Relaxed structures: YLuAl2O6

In YLuAl2O6, every Lu atom was replaced by Sc or La. Each began in the structure of YLuAl2O6, and the atoms and the lattice relaxed within its symmetry.

YLuAl2O6 (P-3m1), unstable to distortion according to a learned potential, relaxed in LDA (VASP):
{"group": "P-3m1", "cell": {"a": 3.379, "c": 11.336}, "sites": [["Al", "2d", "1/3", "2/3", 0.2484], ["Lu", "1a", 0, 0, 0], ["O", "2c", 0, 0, 0.2484], ["O", "2d", "1/3", "2/3", 0.0893], ["O", "2d", "1/3", "2/3", 0.4076], ["Y", "1b", 0, 0, 0.5]]}

YScAl2O6 (P-3m1), unstable to distortion according to a learned potential, relaxed in LDA (VASP):
{"group": "P-3m1", "cell": {"a": 3.304, "c": 11.356}, "sites": [["Al", "2d", "1/3", "2/3", 0.2427], ["O", "2c", 0, 0, 0.2426], ["O", "2d", "1/3", "2/3", 0.0827], ["O", "2d", "1/3", "2/3", 0.4036], ["Sc", "1a", 0, 0, 0], ["Y", "1b", 0, 0, 0.5]]}

YLaAl2O6 (P-3m1), held on the lattice of YLuAl2O6, relaxed in PBE (our DFT code):
{"group": "P-3m1", "cell": {"a": 3.44, "c": 11.518}, "sites": [["Al", "2d", "1/3", "2/3", 0.2591], ["La", "1a", 0, 0, 0], ["O", "2c", 0, 0, 0.2593], ["O", "2d", "1/3", "2/3", 0.1039], ["O", "2d", "1/3", "2/3", 0.4133], ["Y", "1b", 0, 0, 0.5]]}

YLaAl2O6 (P-3m1), held on the lattice of YLuAl2O6, relaxed in LDA (VASP):
{"group": "P-3m1", "cell": {"a": 3.379, "c": 11.336}, "sites": [["Al", "2d", "1/3", "2/3", 0.2594], ["La", "1a", 0, 0, 0], ["O", "2c", 0, 0, 0.2596], ["O", "2d", "1/3", "2/3", 0.1041], ["O", "2d", "1/3", "2/3", 0.4139], ["Y", "1b", 0, 0, 0.5]]}

YLaAl2O6 (P-3m1), held on the lattice of YLuAl2O6, relaxed in r2SCAN (VASP):
{"group": "P-3m1", "cell": {"a": 3.414, "c": 11.433}, "sites": [["Al", "2d", "1/3", "2/3", 0.2595], ["La", "1a", 0, 0, 0], ["O", "2c", 0, 0, 0.2596], ["O", "2d", "1/3", "2/3", 0.1048], ["O", "2d", "1/3", "2/3", 0.4131], ["Y", "1b", 0, 0, 0.5]]}
